Relaxed structures: TaMo

In TaMo, every Ta atom was replaced by Nb or W. Each began in the structure of TaMo, and the atoms and the lattice relaxed within its symmetry.

WMo (C2/m), relaxed in r2SCAN:
{"group": "C2/m", "cell": {"a": 9.48, "b": 4.469, "c": 5.472, "beta": 125.25}, "sites": [["Mo", "2c", 0, 0, 0.5], ["Mo", "4i", 0.1671, 0.5, 0.3332], ["W", "2a", 0, 0, 0], ["W", "4i", 0.166, 0.5, 0.8333]]}

WMo (C2/m), relaxed in PBEsol:
{"group": "C2/m", "cell": {"a": 9.424, "b": 4.444, "c": 5.442, "beta": 125.25}, "sites": [["Mo", "2c", 0, 0, 0.5], ["Mo", "4i", 0.1671, 0.5, 0.3332], ["W", "2a", 0, 0, 0], ["W", "4i", 0.166, 0.5, 0.8332]]}

WMo (C2/m), held on the lattice of TaMo, relaxed in r2SCAN:
{"group": "C2/m", "cell": {"a": 9.7, "b": 4.535, "c": 5.524, "beta": 124.36}, "sites": [["Mo", "2c", 0, 0, 0.5], ["Mo", "4i", 0.1665, 0.5, 0.0004], ["W", "2a", 0, 0, 0], ["W", "4i", 0.1666, 0.5, 0.4993]]}

WMo (C2/m), held on the lattice of TaMo, relaxed in PBEsol:
{"group": "C2/m", "cell": {"a": 9.631, "b": 4.511, "c": 5.495, "beta": 124.6}, "sites": [["Mo", "2c", 0, 0, 0.5], ["Mo", "4i", 0.1665, 0.5, 0.0003], ["W", "2a", 0, 0, 0], ["W", "4i", 0.1665, 0.5, 0.4993]]}
